Relaxed structures: SnSi3

One point defect at a time was put into SnSi3: Sn vacancy; Sn interstitial. The perfect cell has 32 atoms. Its lattice was held, and the atoms relaxed.

A neutral Sn vacancy in SnSi3 (C2), 32-atom cell, relaxed in r2SCAN:
31
Lattice="-0.0512 0 9.7487 4.9552 -7.0056 4.8485 4.9552 7.0056 4.8485" pbc="T T T"
Sn 1.509 1.088 2.352
Si 2.66 -2.42 3.661
Si 3.679 -4.415 4.768
Si 1.167 -0.983 5.047
Si 5.201 -1.107 5.919
Si 2.379 0.905 6.025
Si 5.397 5.886 6.146
Sn 5.932 1.136 6.973
Sn 3.812 -2.442 7.637
Sn 3.823 4.52 7.667
Si 7.427 -1.67 8.27
Si 2.545 1.023 8.521
Si 4.72 -4.651 8.628
Si 4.479 2.288 8.825
Si 3.602 -0.856 9.688
Si 6.032 -0.745 9.926
Si 5.453 -4.72 10.831
Si 2.251 -2.507 10.929
Si 7.154 1.153 11.022
Si 5.071 2.22 11.148
Sn 6.043 -2.423 11.911
Sn 5.983 4.478 12.001
Si 3.959 1.347 13.168
Si 7.752 1.067 13.398
Si 4.451 -0.976 13.454
Si 4.596 5.859 13.681
Si 8.653 -0.873 14.511
Si 6.178 2.513 14.534
Si 6.143 -4.444 14.803
Si 7.12 -2.319 15.706
Sn 8.72 1.024 17.268

A neutral Sn vacancy in SnSi3 (C2), 32-atom cell, relaxed in PBE:
31
Lattice="-0.0628 0 9.7375 4.9777 -7.0227 4.8371 4.9777 7.0227 4.8371" pbc="T T T"
Sn 1.542 1.092 2.329
Si 2.652 -2.441 3.643
Si 3.689 -4.405 4.771
Si 1.172 -0.977 5.016
Si 5.234 -1.112 5.895
Si 2.439 0.898 5.973
Si 5.446 5.889 6.137
Sn 5.962 1.143 6.976
Sn 3.829 -2.436 7.631
Sn 3.85 4.544 7.684
Si 7.442 -1.706 8.257
Si 2.516 1.003 8.477
Si 4.74 -4.671 8.602
Si 4.458 2.272 8.835
Si 3.598 -0.825 9.712
Si 6.043 -0.72 9.885
Si 5.513 -4.737 10.796
Si 2.27 -2.541 10.903
Si 7.182 1.159 10.992
Si 5.059 2.183 11.153
Sn 6.06 -2.42 11.901
Sn 5.989 4.472 11.98
Si 3.966 1.375 13.227
Si 4.428 -0.97 13.424
Si 7.772 1.068 13.368
Si 4.593 5.867 13.67
Si 8.69 -0.835 14.535
Si 6.189 2.531 14.488
Si 6.153 -4.437 14.731
Si 7.157 -2.336 15.669
Sn 8.775 1.026 17.222

A neutral Sn interstitial in SnSi3 (C2), 32-atom cell, relaxed in r2SCAN:
33
Lattice="-0.0512 0 9.7487 4.9552 -7.0056 4.8485 4.9552 7.0056 4.8485" pbc="T T T"
Sn 1.021 1.133 2.148
Si 2.327 -2.365 3.675
Si 3.789 2.584 4.703
Si 1.205 -0.711 5.009
Si 2.941 -4.009 5.369
Sn 5.411 -1.071 5.986
Si 5.315 5.895 6.02
Si 2.419 1.104 6.076
Sn 6.315 1.322 7.074
Sn 3.733 -2.452 7.685
Sn 3.791 4.694 7.715
Si 2.878 1.036 8.488
Si 4.485 -4.684 8.643
Si 7.643 -2.416 8.574
Si 4.697 2.459 8.645
Si 6.133 -0.742 9.618
Si 3.708 -0.803 9.762
Si 1.93 2.586 9.996
Si 5.429 -4.662 10.759
Si 5.224 2.393 10.904
Si 2.243 -2.387 10.97
Si 7.087 0.948 11.059
Sn 6.099 -2.364 11.654
Sn 5.931 4.673 11.93
Sn 3.715 0.938 12.39
Si 4.429 -1.429 13.395
Si 7.486 1.069 13.476
Si 4.481 5.968 13.618
Si 4.865 -3.782 14.045
Si 8.693 -0.716 14.616
Si 6.163 2.751 14.635
Si 7.563 -2.401 15.917
Sn 8.956 1.236 17.417

A neutral Sn interstitial in SnSi3 (C2), 32-atom cell, relaxed in PBE:
33
Lattice="-0.0628 0 9.7375 4.9777 -7.0227 4.8371 4.9777 7.0227 4.8371" pbc="T T T"
Sn 0.982 1.127 2.157
Si 2.299 -2.424 3.664
Si 3.793 2.658 4.784
Si 1.212 -0.686 4.936
Si 2.983 -4.038 5.369
Sn 5.474 -1.062 5.949
Si 5.381 5.856 6.011
Si 2.449 1.078 6.061
Sn 6.342 1.406 6.999
Sn 3.755 -2.43 7.686
Sn 3.801 4.719 7.735
Si 2.854 0.994 8.467
Si 7.602 -2.455 8.572
Si 4.68 2.439 8.638
Si 4.435 -4.711 8.654
Si 6.14 -0.689 9.507
Si 3.724 -0.778 9.802
Si 1.988 2.587 9.99
Si 5.465 -4.689 10.742
Si 2.305 -2.443 10.946
Si 5.292 2.348 10.883
Si 7.18 0.896 11.022
Sn 6.11 -2.338 11.597
Sn 5.924 4.69 11.894
Sn 3.709 0.991 12.426
Si 4.388 -1.429 13.353
Si 7.456 1.022 13.454
Si 4.434 5.946 13.622
Si 4.929 -3.755 14.042
Si 6.171 2.83 14.485
Si 8.744 -0.667 14.657
Si 7.644 -2.416 15.903
Sn 8.983 1.233 17.409
